Computed properties of Mg2SbAs3 (C2)

Mg2SbAs3 was built from MgAs2 (I4122) by replacing 25% of the As by Sb in an ordered pattern.

How was it computed?
Our DFT code relaxed the cell in HSE06, with our DFT code's soft PAW datasets, plane waves to 420 eV, Gaussian smearing of 0.02 eV, and energies, forces and stresses corrected to twice the k-points along each axis by r2SCAN's change. A copy was also relaxed with r2SCAN (our DFT code) and the machine-learned potential SevenNet-0.

Computing times, on virtual CPUs of a shared AMD EPYC server
Method | k-points | One run
HSE06 (our DFT code) | 5×5×5 | 2.2 min on 2 CPUs
r2SCAN (our DFT code) | 7×7×7 | 2.4 min on 1 CPU
GLLB-SC (GPAW) | 7×7×7 | not given
HSE12s (our DFT code) | 4×4×4 | 75 s on 2 CPUs
SevenNet-0 | n/a | under 1 s on 1 CPU
One run is the wall time to compute the 6-atom cell from scratch, at fixed geometry with those k-points, plus any analysis of its bands, orbitals and charges, which differs between methods. Semilocal runs correct the energies, forces and stresses of HSE06 (our DFT code) and HSE12s (our DFT code) for a coarse k-mesh, and a single run's time leaves them out.

Spin-orbit coupling is left out of the properties listed below, though the crystal holds Sb.

Where are the atoms?
The crystal is monoclinic (C2). Its primitive cell in extended XYZ format, in Å:
6
Lattice="-3.9247 4.1892 2.3732 3.9247 -4.1632 2.3293 3.9247 4.1632 -2.3293" pbc="T T T"
Mg -0.005 0.122 0.033
Mg -0.005 4.06 1.165
Sb 3.632 2.091 0.599
As 1.911 3.666 -0.641
As 0.404 2.104 2.95
As 1.911 0.517 1.839

What is known of its stability?
At 0 K, HSE06 finds no imaginary vibration at the zone centre. Its HSE06 energy of mixing from MgAs2 and MgSb2 in the I4122 structure is +6 meV/atom.

What does the calculation predict?
Property | Method and value
Band gap (eV) | HSE06 gives 1.48, r2SCAN gives 1.21
Formation energy (eV/atom) | HSE06 gives −0.373, r2SCAN gives −0.380, SevenNet-0 gives −0.265
Volume per atom (Å³) | HSE06 gives 25.69, r2SCAN gives 25.77, SevenNet-0 gives 26.31
Bulk modulus (GPa) | SevenNet-0 gives 32

In HSE06 the gap is direct. PBEsol in our DFT code disagrees on the band gap, giving 0.79 eV.